Relaxed structures: Cs2InBiBr6

Biaxial strain was applied to Cs2InBiBr6 in the (001) plane. Positive strain is tensile. The atoms and the rest of the lattice relaxed, so that the only stress is the imposed one.

Cs2InBiBr6 (Fm-3m), unstable to distortion according to a learned potential, relaxed in HSE06 (VASP):
{"group": "Fm-3m", "cell": {"a": 11.905}, "sites": [["Bi", "4b", 0, 0, 0.5], ["Br", "24e", 0, 0, 0.2599], ["Cs", "8c", 0.25, 0.25, 0.25], ["In", "4a", 0, 0, 0]]}

Cs2InBiBr6 (Fm-3m), unstable to distortion according to a learned potential, relaxed in r2SCAN (VASP):
{"group": "Fm-3m", "cell": {"a": 11.803}, "sites": [["Bi", "4b", 0, 0, 0.5], ["Br", "24e", 0, 0, 0.2573], ["Cs", "8c", 0.25, 0.25, 0.25], ["In", "4a", 0, 0, 0]]}

Cs2InBiBr6 (Fm-3m), -2% biaxial strain in the (001) plane, relaxed in HSE06 (VASP):
{"group": "I4/mmm", "cell": {"a": 8.253, "c": 11.973}, "sites": [["Bi", "2b", 0, 0, 0.5], ["Br", "4e", 0, 0, 0.2604], ["Br", "8h", 0.2429, 0.2429, 0.5], ["Cs", "4d", 0, 0.5, 0.25], ["In", "2a", 0, 0, 0]]}

Cs2InBiBr6 (Fm-3m), -2% biaxial strain in the (001) plane, relaxed in PBEsol (VASP):
{"group": "I4/mmm", "cell": {"a": 8.077, "c": 11.703}, "sites": [["Bi", "2b", 0, 0, 0.5], ["Br", "4e", 0, 0, 0.2551], ["Br", "8h", 0.247, 0.247, 0.5], ["Cs", "4d", 0, 0.5, 0.25], ["In", "2a", 0, 0, 0]]}

Cs2InBiBr6 (Fm-3m), -2% biaxial strain in the (001) plane, relaxed in r2SCAN (VASP):
{"group": "I4/mmm", "cell": {"a": 8.181, "c": 11.86}, "sites": [["Bi", "2b", 0, 0, 0.5], ["Br", "4e", 0, 0, 0.2575], ["Br", "8h", 0.2453, 0.2453, 0.5], ["Cs", "4d", 0, 0.5, 0.25], ["In", "2a", 0, 0, 0]]}

Cs2InBiBr6 (Fm-3m), -1% biaxial strain in the (001) plane, relaxed in HSE06 (VASP):
{"group": "I4/mmm", "cell": {"a": 8.338, "c": 11.935}, "sites": [["Bi", "2b", 0, 0, 0.5], ["Br", "4e", 0, 0, 0.2601], ["Br", "8h", 0.2415, 0.2415, 0.5], ["Cs", "4d", 0, 0.5, 0.25], ["In", "2a", 0, 0, 0]]}

Cs2InBiBr6 (Fm-3m), -1% biaxial strain in the (001) plane, relaxed in r2SCAN (VASP):
{"group": "I4/mmm", "cell": {"a": 8.265, "c": 11.831}, "sites": [["Bi", "2b", 0, 0, 0.5], ["Br", "4e", 0, 0, 0.2574], ["Br", "8h", 0.244, 0.244, 0.5], ["Cs", "4d", 0, 0.5, 0.25], ["In", "2a", 0, 0, 0]]}

Cs2InBiBr6 (Fm-3m), +1% biaxial strain in the (001) plane, relaxed in HSE06 (VASP):
{"group": "I4/mmm", "cell": {"a": 8.506, "c": 11.878}, "sites": [["Bi", "2b", 0, 0, 0.5], ["Br", "4e", 0, 0, 0.2596], ["Br", "8h", 0.2385, 0.2385, 0.5], ["Cs", "4d", 0, 0.5, 0.25], ["In", "2a", 0, 0, 0]]}

Cs2InBiBr6 (Fm-3m), +1% biaxial strain in the (001) plane, relaxed in PBEsol (VASP):
{"group": "I4/mmm", "cell": {"a": 8.325, "c": 11.633}, "sites": [["Bi", "2b", 0, 0, 0.5], ["Br", "4e", 0, 0, 0.2554], ["Br", "8h", 0.2432, 0.2432, 0.5], ["Cs", "4d", 0, 0.5, 0.25], ["In", "2a", 0, 0, 0]]}

Cs2InBiBr6 (Fm-3m), +1% biaxial strain in the (001) plane, relaxed in r2SCAN (VASP):
{"group": "I4/mmm", "cell": {"a": 8.432, "c": 11.779}, "sites": [["Bi", "2b", 0, 0, 0.5], ["Br", "4e", 0, 0, 0.2572], ["Br", "8h", 0.2412, 0.2412, 0.5], ["Cs", "4d", 0, 0.5, 0.25], ["In", "2a", 0, 0, 0]]}

Cs2InBiBr6 (Fm-3m), +2% biaxial strain in the (001) plane, relaxed in HSE06 (VASP):
{"group": "I4/mmm", "cell": {"a": 8.59, "c": 11.851}, "sites": [["Bi", "2b", 0, 0, 0.5], ["Br", "4e", 0, 0, 0.2593], ["Br", "8h", 0.2369, 0.2369, 0.5], ["Cs", "4d", 0, 0.5, 0.25], ["In", "2a", 0, 0, 0]]}

Cs2InBiBr6 (Fm-3m), +2% biaxial strain in the (001) plane, relaxed in PBEsol (VASP):
{"group": "I4/mmm", "cell": {"a": 8.407, "c": 11.611}, "sites": [["Bi", "2b", 0, 0, 0.5], ["Br", "4e", 0, 0, 0.2553], ["Br", "8h", 0.2418, 0.2418, 0.5], ["Cs", "4d", 0, 0.5, 0.25], ["In", "2a", 0, 0, 0]]}

Cs2InBiBr6 (Fm-3m), +2% biaxial strain in the (001) plane, relaxed in r2SCAN (VASP):
{"group": "I4/mmm", "cell": {"a": 8.515, "c": 11.756}, "sites": [["Bi", "2b", 0, 0, 0.5], ["Br", "4e", 0, 0, 0.257], ["Br", "8h", 0.2397, 0.2397, 0.5], ["Cs", "4d", 0, 0.5, 0.25], ["In", "2a", 0, 0, 0]]}

Cs2InBiBr6 (Fm-3m), +2% biaxial strain in the (001) plane, other dimensions held, relaxed in HSE06 (VASP):
{"group": "I4/mmm", "cell": {"a": 8.59, "c": 11.91}, "sites": [["Bi", "2b", 0, 0, 0.5], ["Br", "4e", 0, 0, 0.26], ["Br", "8h", 0.2369, 0.2369, 0.5], ["Cs", "4d", 0, 0.5, 0.25], ["In", "2a", 0, 0, 0]]}

Cs2InBiBr6 (Fm-3m), +2% biaxial strain in the (001) plane, other dimensions held, relaxed in PBEsol (VASP):
{"group": "I4/mmm", "cell": {"a": 8.407, "c": 11.656}, "sites": [["Bi", "2b", 0, 0, 0.5], ["Br", "4e", 0, 0, 0.2557], ["Br", "8h", 0.2417, 0.2417, 0.5], ["Cs", "4d", 0, 0.5, 0.25], ["In", "2a", 0, 0, 0]]}

Cs2InBiBr6 (Fm-3m), +2% biaxial strain in the (001) plane, other dimensions held, relaxed in r2SCAN (VASP):
{"group": "I4/mmm", "cell": {"a": 8.515, "c": 11.806}, "sites": [["Bi", "2b", 0, 0, 0.5], ["Br", "4e", 0, 0, 0.2576], ["Br", "8h", 0.2397, 0.2397, 0.5], ["Cs", "4d", 0, 0.5, 0.25], ["In", "2a", 0, 0, 0]]}
